Relaxed structures: TaVSi

Films of TaVSi with (100) faces were cut to different thicknesses. Each has the bulk's composition, and bare surfaces. Indices refer to the conventional cell of the ordered crystal (P4/nmm). The in-plane lattice was held at the bulk's, and all atoms relaxed.

TaVSi (P4/nmm), relaxed in PBEsol:
{"group": "P4/nmm", "origin": 2, "cell": {"a": 3.518, "c": 6.938}, "sites": [["Si", "2c", 0.25, 0.25, 0.257], ["Ta", "2c", 0.25, 0.25, 0.6381], ["V", "2a", 0.25, 0.75, 0]]}

TaVSi (P4/nmm), relaxed in r2SCAN+SOC:
{"group": "P4/nmm", "origin": 2, "cell": {"a": 3.536, "c": 6.962}, "sites": [["Si", "2c", 0.25, 0.25, 0.2568], ["Ta", "2c", 0.25, 0.25, 0.6374], ["V", "2a", 0.25, 0.75, 0]]}

The (100) surface of TaVSi (P4/nmm), 5.3 Å film, relaxed in r2SCAN:
9
Lattice="3.5352 0 0 0 6.9667 0 0 0 16.5174" pbc="T T F"
Si 1.768 5.158 6.399
V 0 0.101 6.46
Ta 1.768 2.503 6.656
Si 0 1.744 8.259
Ta 0 4.382 8.259
V 1.768 6.948 8.259
Ta 1.768 2.503 9.861
V 0 0.101 10.057
Si 1.768 5.158 10.118

The (100) surface of TaVSi (P4/nmm), 5.3 Å film, relaxed in PBEsol:
9
Lattice="3.5176 0 0 0 6.9376 0 0 0 16.5174" pbc="T T F"
Si 1.759 5.139 6.401
V 0 0.093 6.491
Ta 1.759 2.496 6.665
Si 0 1.743 8.259
Ta 0 4.366 8.259
V 1.759 6.913 8.259
Ta 1.759 2.496 9.853
V 0 0.093 10.026
Si 1.759 5.139 10.116

The (100) surface of TaVSi (P4/nmm), 5.3 Å film, relaxed in r2SCAN+SOC:
9
Lattice="3.5356 0 0 0 6.9618 0 0 0 16.5174" pbc="T T F"
Si 1.768 5.153 6.4
V 0 0.1 6.46
Ta 1.768 2.501 6.655
Si 0 1.745 8.259
Ta 0 4.381 8.259
V 1.768 6.944 8.259
Ta 1.768 2.501 9.862
V 0 0.1 10.058
Si 1.768 5.153 10.117

The (100) surface of TaVSi (P4/nmm), 8.8 Å film, relaxed in r2SCAN:
15
Lattice="3.5352 0 0 0 6.9667 0 0 0 20.0348" pbc="T T F"
Si 1.768 5.156 6.36
V 0 0.111 6.451
Ta 1.768 2.536 6.686
Ta 0 4.411 8.239
V 1.768 6.949 8.186
Si 0 1.756 8.287
Ta 1.768 2.513 10.017
Si 1.768 5.176 10.017
V 0 6.938 10.017
Si 0 1.756 11.747
Ta 0 4.411 11.796
V 1.768 6.949 11.849
Ta 1.768 2.536 13.349
V 0 0.111 13.584
Si 1.768 5.156 13.674

The (100) surface of TaVSi (P4/nmm), 8.8 Å film, relaxed in PBEsol:
15
Lattice="3.5176 0 0 0 6.9376 0 0 0 20.0348" pbc="T T F"
Si 1.759 5.143 6.37
V 0 0.111 6.479
Ta 1.759 2.519 6.701
Ta 0 4.395 8.243
V 1.759 6.917 8.201
Si 0 1.75 8.296
Ta 1.759 2.501 10.017
Si 1.759 5.149 10.017
V 0 6.908 10.017
Si 0 1.75 11.739
Ta 0 4.395 11.792
V 1.759 6.917 11.833
Ta 1.759 2.519 13.334
V 0 0.111 13.556
Si 1.759 5.143 13.664

The (100) surface of TaVSi (P4/nmm), 8.8 Å film, relaxed in r2SCAN+SOC:
15
Lattice="3.5356 0 0 0 6.9618 0 0 0 20.0348" pbc="T T F"
V 0 0.11 6.449
Si 1.768 5.15 6.362
Ta 1.768 2.532 6.684
Ta 0 4.41 8.241
V 1.768 6.945 8.185
Si 0 1.757 8.287
Ta 1.768 2.513 10.017
Si 1.768 5.174 10.017
V 0 6.933 10.017
Si 0 1.757 11.748
Ta 0 4.41 11.794
V 1.768 6.945 11.85
Ta 1.768 2.532 13.351
V 0 0.11 13.586
Si 1.768 5.15 13.673

The (100) surface of TaVSi (P4/nmm), 12.3 Å film, relaxed in r2SCAN:
21
Lattice="3.5352 0 0 0 6.9667 0 0 0 23.5522" pbc="T T F"
V 0 0.13 6.445
Si 1.768 5.167 6.354
Ta 1.768 2.537 6.677
Ta 0 4.417 8.228
V 1.768 6.958 8.18
Si 0 1.773 8.29
Ta 1.768 2.515 10.036
Si 1.768 5.169 9.992
V 0 6.942 10.008
Si 0 1.757 11.776
Ta 0 4.419 11.776
V 1.768 6.942 11.776
Ta 1.768 2.515 13.516
V 0 6.942 13.544
Si 1.768 5.169 13.56
Si 0 1.773 15.262
Ta 0 4.417 15.324
V 1.768 6.958 15.372
Ta 1.768 2.537 16.875
V 0 0.13 17.108
Si 1.768 5.167 17.198

The (100) surface of TaVSi (P4/nmm), 12.3 Å film, relaxed in PBEsol:
21
Lattice="3.5176 0 0 0 6.9376 0 0 0 23.5522" pbc="T T F"
Si 1.759 5.156 6.371
V 0 0.132 6.483
Ta 1.759 2.52 6.701
Ta 0 4.403 8.238
V 1.759 6.927 8.204
Si 0 1.768 8.308
Ta 1.759 2.5 10.047
Si 1.759 5.143 10
V 0 6.911 10.016
Si 0 1.748 11.776
Ta 0 4.398 11.776
V 1.759 6.912 11.776
Ta 1.759 2.5 13.505
V 0 6.911 13.536
Si 1.759 5.143 13.553
Si 0 1.768 15.244
Ta 0 4.403 15.314
V 1.759 6.927 15.348
Ta 1.759 2.52 16.851
V 0 0.132 17.069
Si 1.759 5.156 17.182

The (100) surface of TaVSi (P4/nmm), 12.3 Å film, relaxed in r2SCAN+SOC:
21
Lattice="3.5356 0 0 0 6.9618 0 0 0 23.5522" pbc="T T F"
V 0 0.126 6.443
Si 1.768 5.159 6.355
Ta 1.768 2.533 6.675
Ta 0 4.416 8.23
V 1.768 6.953 8.179
Si 0 1.773 8.288
Ta 1.768 2.515 10.034
Si 1.768 5.166 9.993
V 0 6.938 10.008
Si 0 1.758 11.776
Ta 0 4.417 11.776
V 1.768 6.939 11.776
Ta 1.768 2.515 13.518
V 0 6.938 13.545
Si 1.768 5.166 13.559
Si 0 1.773 15.264
Ta 0 4.416 15.322
V 1.768 6.953 15.373
Ta 1.768 2.533 16.877
V 0 0.126 17.109
Si 1.768 5.159 17.198

The (100) surface of TaVSi (P4/nmm), 15.8 Å film, relaxed in r2SCAN:
27
Lattice="3.5352 0 0 0 6.9667 0 0 0 27.0696" pbc="T T F"
Si 1.768 5.169 6.348
V 0 0.138 6.433
Ta 1.768 2.536 6.663
Ta 0 4.421 8.22
V 1.768 6.965 8.171
Si 0 1.779 8.282
Ta 1.768 2.519 10.028
Si 1.768 5.176 9.983
V 0 6.95 10.006
Si 0 1.77 11.777
Ta 0 4.424 11.764
V 1.768 6.948 11.769
Ta 1.768 2.508 13.535
Si 1.768 5.155 13.535
V 0 6.945 13.535
Si 0 1.77 15.293
Ta 0 4.424 15.306
V 1.768 6.948 15.301
Ta 1.768 2.519 17.041
Si 1.768 5.176 17.087
V 0 6.95 17.064
Si 0 1.779 18.788
Ta 0 4.421 18.849
V 1.768 6.965 18.899
Ta 1.768 2.536 20.406
V 0 0.138 20.637
Si 1.768 5.169 20.721

The (100) surface of TaVSi (P4/nmm), 15.8 Å film, relaxed in PBEsol:
27
Lattice="3.5176 0 0 0 6.9376 0 0 0 27.0696" pbc="T T F"
Si 1.759 5.162 6.371
V 0 0.14 6.473
Ta 1.759 2.523 6.698
Ta 0 4.407 8.238
V 1.759 6.935 8.201
Si 0 1.772 8.307
Ta 1.759 2.503 10.046
Si 1.759 5.152 9.996
V 0 6.92 10.023
Si 0 1.76 11.786
Ta 0 4.405 11.769
V 1.759 6.917 11.778
Ta 1.759 2.493 13.535
Si 1.759 5.129 13.535
V 0 6.913 13.535
Si 0 1.76 15.284
Ta 0 4.405 15.301
V 1.759 6.917 15.291
Ta 1.759 2.503 17.024
V 0 6.92 17.047
Si 1.759 5.152 17.073
Si 0 1.772 18.763
Ta 0 4.407 18.832
V 1.759 6.935 18.869
Ta 1.759 2.523 20.372
V 0 0.14 20.597
Si 1.759 5.162 20.698

The (100) surface of TaVSi (P4/nmm), 15.8 Å film, relaxed in r2SCAN+SOC:
27
Lattice="3.5356 0 0 0 6.9618 0 0 0 27.0696" pbc="T T F"
Si 1.768 5.162 6.349
V 0 0.134 6.432
Ta 1.768 2.534 6.662
Ta 0 4.419 8.222
V 1.768 6.96 8.17
Si 0 1.779 8.28
Ta 1.768 2.519 10.026
Si 1.768 5.173 9.983
V 0 6.945 10.005
Si 0 1.77 11.776
Ta 0 4.421 11.763
V 1.768 6.944 11.769
Ta 1.768 2.508 13.535
Si 1.768 5.151 13.535
V 0 6.941 13.535
Si 0 1.77 15.294
Ta 0 4.421 15.306
V 1.768 6.944 15.301
Ta 1.768 2.519 17.044
Si 1.768 5.173 17.086
V 0 6.945 17.065
Si 0 1.779 18.79
Ta 0 4.419 18.848
V 1.768 6.96 18.899
Ta 1.768 2.534 20.408
V 0 0.134 20.637
Si 1.768 5.162 20.721
